Crystal record: Al6P5Sb (C2)

The starting structure is that of AlP (F-43m), with 1/6 of the P replaced by Sb in one ordered arrangement.

Structure relaxed by HSE06 in our DFT code. Relaxed separately: r2SCAN (our DFT code) and the machine-learned potential MACE-MPA-0+D3(BJ).

Computing times, on virtual CPUs of a shared Intel Xeon server
Method | k-points | One run
HSE06 (our DFT code) | 5×5×3 | 1.9 min on 2 CPUs
HSE06 (VASP) | 3×3×2 | not given
r2SCAN (our DFT code) | 5×5×3 | 1.9 min on 1 CPU
r2SCAN+D3(BJ) (our DFT code) | 5×5×3 | 64 s on 1 CPU
HISS (our DFT code) | 3×3×2 | 2.1 min on 1 CPU
MACE-MPA-0+D3(BJ) | n/a | under 1 s on 1 CPU
One run is the wall time to compute the 12-atom cell from scratch, at fixed geometry with those k-points, plus any analysis of its bands, orbitals and charges, which differs between methods. Semilocal runs correct the energies, forces and stresses of HSE06 (VASP) and HISS (our DFT code) for a coarse k-mesh, and a single run's time leaves them out.

Spin-orbit coupling is left out of the properties listed below, though the crystal holds Sb. The formation energy's elemental references include orthorhombic P.

Property | Method and value
Band gap (eV) | HSE06 gives 1.76, r2SCAN gives 1.44
Formation energy (eV/atom) | HSE06 gives −0.627, r2SCAN gives −0.634, MACE-MPA-0+D3(BJ) gives −0.477
Volume per atom (Å³) | HSE06 gives 21.78, r2SCAN gives 21.83, MACE-MPA-0+D3(BJ) gives 21.34
Bulk modulus (GPa) | MACE-MPA-0+D3(BJ) gives 95

In HSE06 the gap is nearly direct; the valence edge is mainly P p and Sb p.

At 0 K, PBEsol in our DFT code finds no imaginary vibration at the zone centre.

{"space_group": "C2 (No. 5)", "abc_angstrom": [12.48, 5.582, 7.907], "angles": [90, 108.4, 90], "sites": [["Al", "4c", 0.3214, 0.3103, 0.4094], ["Al", "4c", 0.0015, 0.3509, 0.7672], ["Al", "4c", 0.168, 0.8383, 0.0821], ["P", "4c", 0.3307, 0.0846, 0.1593], ["P", "2a", 0, 0.0835, 0], ["P", "4c", 0.1669, 0.5835, 0.3271], ["Sb", "2b", 0, 0.0813, 0.5]]}